Monoclinic V2SnPtS7Te from first principles

V2SnPtS7Te was derived from Sn3PtS7Te (R3m; itself made from SnS2 by substitution) by replacing 66.7% of the Sn by V in an ordered pattern.

We optimised the atoms and lattice with plane-wave r2SCAN in VASP, keeping the symmetry. For comparison we relaxed it with PBEsol (VASP) and the machine-learned potential SevenNet-0.

Computing times, on virtual CPUs of a shared Intel Xeon server
Method | k-points | One run
r2SCAN (VASP) | 5×5×5 | not given
r2SCAN (GPAW) | 5×5×5 | 11 min on 8 CPUs
PBEsol (VASP) | 5×5×5 | not given
HSE06 (VASP) | 3×3×3 | not given
SevenNet-0 | n/a | under 1 s on 1 CPU
PBEsol+DMFT (w2dynamics) | 6×6×6 | not given
One run is the wall time to compute the 12-atom cell from scratch, at fixed geometry with those k-points, plus any analysis of its bands, orbitals and charges, which differs between methods. DMFT's k-points and times are for primitive cells, which can have fewer atoms, and one run covers its bands and all the iterations of its loop.

r2SCAN tends to overstate a metal's moments. The formation energy's elemental references include the S8 molecule. Bulk V2SnPtS7Te was computed with parallel spins. At its relaxed geometry under PBEsol, one antiparallel start ends within 15 meV per magnetic atom, so the true order is left open. That test may not hold for r2SCAN, which finds much larger moments.

The crystal is monoclinic (Cm). Its primitive cell in extended XYZ format, in Å:
12
Lattice="5.501 2.0041 3.5237 5.501 -4.0537 0.0262 5.6709 2.2837 -3.9555" pbc="T T T"
S 7.701 -0.923 -1.868
S 7.701 2.079 -0.135
S 10.457 0.136 -0.236
S 7.702 -0.978 1.694
S 4.884 1.062 1.459
S 4.884 -1.795 -0.191
S 4.818 0.965 -1.671
V 9.002 0.911 1.431
V 9.002 -1.695 -0.073
Sn 9.082 1.223 -2.119
Te 1.784 0.122 -0.212
Pt 6.347 0.062 -0.108

At 0 K, SevenNet-0 finds no imaginary vibration in a supercell of 48 atoms. Its r2SCAN energy of mixing from Sn3PtS7Te and V3PtS7Te in the R3m structure is +31 meV/atom.

Method | Formation energy (eV/atom) | Spin moment per atom (μB) | Volume per atom (Å³) | Bulk modulus (GPa)
r2SCAN | −0.623 | 0.21 | 21.42 | n/a
PBEsol | −0.547 | 0.06 | 20.50 | n/a
SevenNet-0 | −0.576 | n/a | 21.20 | 37

It has no band gap in r2SCAN, and the states at the Fermi level are mainly V d and S p. Dynamical mean-field theory (PBEsol+DMFT in w2dynamics; U = 4.9 eV and J = 0.64 eV on V d; a static U of 3 eV on S p and 2 eV on Te p) describes the paramagnet at 600 K. Such results depend on U and J, and some true Mott insulators stay metals. The paramagnet is a metal whose quasiparticles are damped, so its mass enhancement is rough. It has a mass enhancement of 2.1 and unscreened d moments of up to 1.1 μB.